Relaxed structures: GaAl4B3N8

One point defect at a time was put into GaAl4B3N8: N vacancy (site 2 of 8); N vacancy (site 3 of 8); Al vacancy (site 4 of 4). The perfect cell has 32 atoms. Its lattice was held, and the atoms relaxed.

GaAl4B3N8 (Cm), relaxed in HSE06:
{"group": "Cm", "cell": {"a": 10.714, "b": 2.899, "c": 10.144, "beta": 117.95}, "sites": [["Al", "2a", 0.0074, 0.5, 0.4295], ["Al", "2a", 0.2491, 0.5, 0.1988], ["Al", "2a", 0.2639, 0, 0.4775], ["Al", "2a", 0.4924, 0.5, 0.1602], ["B", "2a", 0.0068, 0, 0.6818], ["B", "2a", 0.2374, 0, 0.9341], ["B", "2a", 0.2403, 0.5, 0.7149], ["Ga", "2a", 0.4918, 0, 0.9014], ["N", "2a", 0.0579, 0.5, 0.108], ["N", "2a", 0.0668, 0.5, 0.6342], ["N", "2a", 0.0684, 0, 0.3692], ["N", "2a", 0.0725, 0, 0.8486], ["N", "2a", 0.2882, 0, 0.8105], ["N", "2a", 0.2932, 0.5, 0.0369], ["N", "2a", 0.3148, 0, 0.3253], ["N", "2a", 0.3292, 0.5, 0.6091]]}

GaAl4B3N8 (Cm), relaxed in r2SCAN+D4:
{"group": "Cm", "cell": {"a": 10.714, "b": 2.9, "c": 10.139, "beta": 118.0}, "sites": [["Al", "2a", 0.0073, 0.5, 0.4291], ["Al", "2a", 0.2493, 0.5, 0.1991], ["Al", "2a", 0.2637, 0, 0.4769], ["Al", "2a", 0.4926, 0.5, 0.1603], ["B", "2a", 0.0062, 0, 0.6816], ["B", "2a", 0.2373, 0, 0.9343], ["B", "2a", 0.2399, 0.5, 0.7148], ["Ga", "2a", 0.4918, 0, 0.9018], ["N", "2a", 0.0581, 0.5, 0.1083], ["N", "2a", 0.067, 0.5, 0.6338], ["N", "2a", 0.0683, 0, 0.3691], ["N", "2a", 0.0723, 0, 0.8487], ["N", "2a", 0.2885, 0, 0.8109], ["N", "2a", 0.2937, 0.5, 0.0379], ["N", "2a", 0.3148, 0, 0.3252], ["N", "2a", 0.3291, 0.5, 0.6081]]}

A neutral N vacancy (site 2 of 8) in GaAl4B3N8 (Cm), 32-atom cell, spin-polarized, relaxed in HSE06:
31
Lattice="-5.3571 -1.4497 -0.0249 0 -5.7986 0 0.5601 -1.4497 8.9636" pbc="T T T"
N -2.392 -5.817 0.303
N 0.059 -4.322 0.976
N -5.188 -2.92 0.962
Al -0.825 -5.821 1.452
Al -0.941 -2.873 1.491
Al -3.673 -5.781 1.781
Al -3.508 -2.894 1.777
N -3.576 -7.22 2.923
N -3.546 -4.358 2.933
N -1.047 -5.804 3.31
N -1.016 -2.9 3.387
Al -1.997 -1.453 3.831
Al -1.978 -4.35 3.854
Al -4.833 -7.245 4.259
Al -4.805 -4.354 4.28
N -4.726 -2.895 5.435
N -4.765 -5.806 5.464
N -2.328 -7.248 5.664
N -2.332 -4.351 5.694
B -3.218 -5.821 6.087
B -3.203 -2.89 6.078
B -0.871 -4.35 6.408
B -0.82 -1.446 6.356
N -0.814 -5.837 7.239
N -0.775 -2.867 7.258
N -3.301 -5.846 7.587
N -3.279 -2.861 7.589
Ga -4.474 -7.253 8.074
Ga -4.362 -4.352 8.088
B -1.968 -6.12 8.225
B -1.948 -2.563 8.207

A neutral N vacancy (site 2 of 8) in GaAl4B3N8 (Cm), 32-atom cell, spin-polarized, relaxed in PBEsol:
31
Lattice="-5.3699 -1.4508 -0.0279 0 -5.803 0 0.5663 -1.4508 8.9892" pbc="T T T"
N -2.398 -5.814 0.296
N 0.06 -4.324 0.975
N -5.2 -2.921 0.954
Al -0.832 -5.824 1.453
Al -0.944 -2.873 1.486
Al -3.678 -5.784 1.777
Al -3.515 -2.897 1.761
N -3.579 -7.229 2.922
N -3.55 -4.357 2.934
N -1.04 -5.808 3.319
N -1.011 -2.901 3.388
Al -1.998 -1.454 3.842
Al -1.979 -4.352 3.862
Al -4.837 -7.251 4.269
Al -4.81 -4.357 4.289
N -4.769 -5.81 5.485
N -4.733 -2.897 5.458
N -2.33 -7.255 5.686
N -2.335 -4.356 5.711
B -3.223 -5.82 6.103
B -3.209 -2.893 6.095
B -0.867 -4.353 6.426
B -0.825 -1.452 6.378
N -0.816 -5.835 7.263
N -0.781 -2.875 7.277
N -3.3 -5.848 7.61
N -3.283 -2.867 7.61
Ga -4.481 -7.259 8.092
Ga -4.381 -4.355 8.101
B -1.969 -6.1 8.262
B -1.951 -2.604 8.255

A neutral N vacancy (site 2 of 8) in GaAl4B3N8 (Cm), 32-atom cell, spin-polarized, relaxed in r2SCAN:
31
Lattice="-5.3712 -1.4542 -0.0234 0 -5.8169 0 0.5589 -1.4542 8.9723" pbc="T T T"
N -2.402 -5.833 0.304
N 0.059 -4.335 0.98
N -5.202 -2.928 0.963
Al -0.826 -5.839 1.447
Al -0.94 -2.88 1.489
Al -3.683 -5.8 1.784
Al -3.515 -2.906 1.773
N -3.583 -7.246 2.922
N -3.553 -4.37 2.933
N -1.05 -5.823 3.308
N -1.018 -2.908 3.389
Al -2 -1.458 3.831
Al -1.981 -4.364 3.852
Al -4.845 -7.269 4.257
Al -4.816 -4.368 4.28
N -4.738 -2.904 5.436
N -4.773 -5.826 5.46
N -2.33 -7.27 5.668
N -2.333 -4.363 5.694
B -3.235 -5.843 6.094
B -3.216 -2.899 6.087
B -0.883 -4.364 6.413
B -0.832 -1.448 6.364
N -0.82 -5.854 7.254
N -0.783 -2.879 7.273
N -3.316 -5.863 7.595
N -3.292 -2.872 7.599
Ga -4.487 -7.276 8.086
Ga -4.382 -4.367 8.094
B -1.956 -2.611 8.247
B -1.978 -6.094 8.265

A neutral N vacancy (site 2 of 8) in GaAl4B3N8 (Cm), 32-atom cell, spin-polarized, relaxed in r2SCAN+D4:
31
Lattice="-5.3572 -1.4501 -0.0236 0 -5.8005 0 0.5579 -1.4501 8.9546" pbc="T T T"
N -2.396 -5.82 0.305
N 0.057 -4.322 0.977
N -5.187 -2.918 0.96
Al -0.825 -5.823 1.444
Al -0.939 -2.87 1.482
Al -3.674 -5.783 1.779
Al -3.504 -2.896 1.763
N -3.574 -7.225 2.914
N -3.541 -4.356 2.923
N -1.047 -5.807 3.301
N -1.014 -2.901 3.379
Al -1.975 -4.351 3.843
Al -1.996 -1.455 3.821
Al -4.832 -7.25 4.247
Al -4.801 -4.355 4.269
N -4.76 -5.809 5.448
N -4.726 -2.896 5.426
N -2.324 -7.25 5.656
N -2.328 -4.351 5.682
B -3.225 -5.826 6.081
B -3.205 -2.894 6.075
B -0.88 -4.353 6.402
B -0.831 -1.442 6.353
N -0.817 -5.834 7.242
N -0.782 -2.875 7.262
N -3.307 -5.845 7.581
N -3.282 -2.867 7.586
Ga -4.473 -7.255 8.07
Ga -4.371 -4.356 8.078
B -1.95 -2.611 8.236
B -1.973 -6.065 8.258

A neutral N vacancy (site 3 of 8) in GaAl4B3N8 (Cm), 32-atom cell, spin-polarized, relaxed in HSE06:
31
Lattice="-5.3571 -1.4497 -0.0249 0 -5.7986 0 0.5601 -1.4497 8.9636" pbc="T T T"
N -2.37 -5.803 0.302
N -2.357 -2.886 0.294
N -5.289 -5.801 0.962
Al -0.851 -5.893 1.466
Al -0.843 -2.8 1.462
Al -3.645 -5.801 1.739
Al -3.669 -2.895 1.675
N -3.588 -4.326 2.848
N -3.601 -7.269 2.857
N -1.074 -5.784 3.339
N -1.048 -2.911 3.333
Al -2.017 -4.337 3.833
Al -2.01 -1.459 3.815
Al -4.847 -7.249 4.265
Al -4.835 -4.348 4.261
N -4.737 -5.797 5.436
N -4.748 -2.901 5.436
N -2.325 -7.259 5.665
N -2.333 -4.342 5.675
B -3.198 -5.788 6.099
B -3.194 -2.91 6.099
B -0.827 -4.346 6.404
B -0.825 -1.455 6.393
N -0.784 -5.8 7.246
N -0.764 -2.898 7.277
N -3.277 -5.804 7.594
N -3.282 -2.899 7.594
Ga -4.409 -7.25 8.065
Ga -4.366 -4.354 8.199
B -1.911 -5.811 8.338
B -1.918 -2.891 8.347

A neutral N vacancy (site 3 of 8) in GaAl4B3N8 (Cm), 32-atom cell, spin-polarized, relaxed in PBEsol:
31
Lattice="-5.3699 -1.4508 -0.0279 0 -5.803 0 0.5663 -1.4508 8.9892" pbc="T T T"
N -2.37 -5.811 0.294
N -2.367 -2.887 0.288
N -5.297 -5.804 0.959
Al -0.842 -5.901 1.463
Al -0.844 -2.801 1.461
Al -3.646 -5.805 1.739
Al -3.691 -2.895 1.674
N -3.606 -7.274 2.866
N -3.591 -4.328 2.853
N -1.068 -5.791 3.343
N -1.042 -2.912 3.339
Al -2.018 -4.34 3.842
Al -2.013 -1.461 3.829
Al -4.854 -7.254 4.276
Al -4.84 -4.351 4.271
N -4.745 -5.8 5.459
N -4.756 -2.904 5.458
N -2.329 -7.263 5.686
N -2.338 -4.346 5.693
B -3.205 -5.79 6.115
B -3.205 -2.915 6.115
B -0.822 -4.348 6.42
B -0.821 -1.457 6.412
N -0.784 -5.803 7.264
N -0.768 -2.902 7.292
N -3.279 -5.807 7.615
N -3.288 -2.903 7.615
Ga -4.42 -7.255 8.084
Ga -4.384 -4.358 8.228
B -1.911 -5.815 8.362
B -1.922 -2.894 8.37

A neutral N vacancy (site 3 of 8) in GaAl4B3N8 (Cm), 32-atom cell, spin-polarized, relaxed in r2SCAN:
31
Lattice="-5.3712 -1.4542 -0.0234 0 -5.8169 0 0.5589 -1.4542 8.9723" pbc="T T T"
N -2.377 -5.822 0.312
N -2.367 -2.892 0.306
N -5.302 -5.819 0.966
Al -0.85 -5.91 1.465
Al -0.843 -2.81 1.461
Al -3.656 -5.819 1.745
Al -3.68 -2.903 1.684
N -3.609 -7.29 2.863
N -3.597 -4.34 2.852
N -1.077 -5.802 3.341
N -1.053 -2.92 3.335
Al -2.021 -4.35 3.833
Al -2.013 -1.463 3.817
Al -4.86 -7.271 4.267
Al -4.85 -4.361 4.262
N -4.748 -5.814 5.435
N -4.761 -2.91 5.434
N -2.327 -7.284 5.667
N -2.338 -4.356 5.677
B -3.215 -5.802 6.106
B -3.21 -2.922 6.106
B -0.834 -4.359 6.41
B -0.831 -1.461 6.397
N -0.786 -5.818 7.257
N -0.767 -2.909 7.287
N -3.29 -5.822 7.602
N -3.296 -2.909 7.602
Ga -4.423 -7.273 8.075
Ga -4.38 -4.368 8.224
B -1.92 -5.833 8.346
B -1.928 -2.901 8.355

A neutral N vacancy (site 3 of 8) in GaAl4B3N8 (Cm), 32-atom cell, spin-polarized, relaxed in r2SCAN+D4:
31
Lattice="-5.3572 -1.4501 -0.0236 0 -5.8005 0 0.5579 -1.4501 8.9546" pbc="T T T"
N -2.37 -5.805 0.311
N -2.359 -2.884 0.305
N -5.287 -5.802 0.964
Al -0.846 -5.893 1.463
Al -0.839 -2.8 1.458
Al -3.645 -5.802 1.741
Al -3.672 -2.895 1.678
N -3.589 -4.327 2.846
N -3.602 -7.27 2.856
N -1.075 -5.786 3.333
N -1.051 -2.912 3.326
Al -2.017 -4.338 3.824
Al -2.009 -1.46 3.808
Al -4.849 -7.251 4.257
Al -4.839 -4.349 4.252
N -4.737 -5.798 5.424
N -4.75 -2.902 5.422
N -2.32 -7.264 5.655
N -2.331 -4.344 5.665
B -3.204 -5.784 6.094
B -3.199 -2.915 6.094
B -0.828 -4.347 6.397
B -0.826 -1.457 6.384
N -0.783 -5.802 7.242
N -0.763 -2.901 7.274
N -3.282 -5.805 7.588
N -3.288 -2.902 7.589
Ga -4.412 -7.253 8.061
Ga -4.37 -4.356 8.213
B -1.913 -5.816 8.331
B -1.922 -2.893 8.339

A neutral Al vacancy (site 4 of 4) in GaAl4B3N8 (Cm), 32-atom cell, spin-polarized, relaxed in HSE06:
31
Lattice="-5.3571 -1.4497 -0.0249 0 -5.7986 0 0.5601 -1.4497 8.9636" pbc="T T T"
N -2.377 -5.811 0.301
N -2.383 -2.903 0.311
N -5.221 -5.807 0.938
N -5.245 -2.909 0.951
Al -0.847 -5.789 1.43
Al -0.843 -2.925 1.421
Al -3.599 -5.822 1.776
Al -3.62 -2.903 1.772
N -3.612 -7.268 2.912
N -3.548 -4.364 2.882
N -1.117 -5.809 3.257
N -0.974 -2.825 3.276
Al -2.062 -1.451 3.853
Al -4.929 -7.214 4.234
Al -4.762 -4.351 4.292
N -4.762 -5.804 5.449
N -4.767 -2.873 5.435
N -2.343 -7.249 5.685
N -2.349 -4.352 5.769
B -3.202 -5.832 6.087
B -3.211 -2.853 6.08
B -0.813 -4.346 6.388
B -0.838 -1.447 6.398
N -0.79 -5.802 7.259
N -0.787 -2.899 7.253
N -3.284 -5.798 7.586
N -3.283 -2.906 7.581
Ga -4.401 -7.252 8.06
Ga -4.403 -4.351 8.066
B -1.926 -5.804 8.357
B -1.921 -2.897 8.354

A neutral Al vacancy (site 4 of 4) in GaAl4B3N8 (Cm), 32-atom cell, spin-polarized, relaxed in PBEsol (doubtful):
31
Lattice="-5.3699 -1.4508 -0.0279 0 -5.803 0 0.5663 -1.4508 8.9892" pbc="T T T"
N -2.385 -5.819 0.293
N -2.382 -2.902 0.303
N -5.244 -2.906 0.916
N -5.234 -5.804 0.951
Al -0.849 -5.804 1.42
Al -0.843 -2.905 1.432
Al -3.599 -5.828 1.793
Al -3.627 -2.928 1.772
N -3.652 -7.292 2.921
N -3.471 -4.375 2.903
N -1.155 -5.875 3.254
N -0.921 -2.741 3.285
Al -2.106 -1.492 3.881
Al -4.967 -7.234 4.249
Al -4.721 -4.337 4.289
N -4.783 -5.804 5.455
N -4.764 -2.872 5.468
N -2.347 -7.253 5.713
N -2.362 -4.356 5.79
B -3.204 -5.827 6.096
B -3.222 -2.86 6.102
B -0.832 -4.341 6.394
B -0.835 -1.451 6.418
N -0.792 -5.807 7.279
N -0.794 -2.899 7.266
N -3.287 -5.8 7.604
N -3.286 -2.904 7.608
Ga -4.418 -7.252 8.088
Ga -4.418 -4.352 8.068
B -1.926 -5.803 8.382
B -1.923 -2.901 8.381

A neutral Al vacancy (site 4 of 4) in GaAl4B3N8 (Cm), 32-atom cell, spin-polarized, relaxed in r2SCAN:
31
Lattice="-5.3712 -1.4542 -0.0234 0 -5.8169 0 0.5589 -1.4542 8.9723" pbc="T T T"
N -2.385 -5.828 0.311
N -2.388 -2.912 0.322
N -5.235 -5.824 0.942
N -5.257 -2.915 0.953
Al -0.847 -5.806 1.428
Al -0.842 -2.932 1.425
Al -3.61 -5.839 1.783
Al -3.629 -2.911 1.78
N -3.617 -7.288 2.917
N -3.576 -4.376 2.883
N -1.107 -5.844 3.258
N -0.98 -2.835 3.278
Al -2.063 -1.462 3.856
Al -4.935 -7.24 4.24
Al -4.785 -4.365 4.293
N -4.779 -5.821 5.448
N -4.778 -2.883 5.436
N -2.347 -7.271 5.688
N -2.355 -4.367 5.773
B -3.214 -5.845 6.093
B -3.224 -2.866 6.087
B -0.822 -4.36 6.387
B -0.844 -1.451 6.404
N -0.792 -5.821 7.27
N -0.79 -2.906 7.265
N -3.297 -5.815 7.595
N -3.296 -2.914 7.591
Ga -4.416 -7.274 8.071
Ga -4.418 -4.364 8.076
B -1.934 -5.819 8.368
B -1.929 -2.905 8.365

A neutral Al vacancy (site 4 of 4) in GaAl4B3N8 (Cm), 32-atom cell, spin-polarized, relaxed in r2SCAN+D4:
31
Lattice="-5.3572 -1.4501 -0.0236 0 -5.8005 0 0.5579 -1.4501 8.9546" pbc="T T T"
N -2.377 -5.812 0.31
N -2.381 -2.904 0.321
N -5.219 -5.807 0.939
N -5.244 -2.908 0.953
Al -0.845 -5.789 1.427
Al -0.841 -2.925 1.424
Al -3.598 -5.821 1.78
Al -3.619 -2.904 1.777
N -3.61 -7.268 2.911
N -3.557 -4.363 2.88
N -1.109 -5.823 3.252
N -0.979 -2.832 3.273
Al -2.06 -1.459 3.848
Al -4.925 -7.218 4.231
Al -4.77 -4.353 4.283
N -4.766 -5.804 5.438
N -4.766 -2.874 5.424
N -2.342 -7.251 5.676
N -2.348 -4.354 5.756
B -3.205 -5.829 6.078
B -3.215 -2.858 6.072
B -0.819 -4.347 6.373
B -0.842 -1.447 6.391
N -0.788 -2.898 7.25
N -0.79 -5.804 7.255
N -3.287 -5.798 7.579
N -3.287 -2.907 7.575
Ga -4.404 -7.253 8.055
Ga -4.407 -4.352 8.061
B -1.924 -2.897 8.349
B -1.928 -5.803 8.352
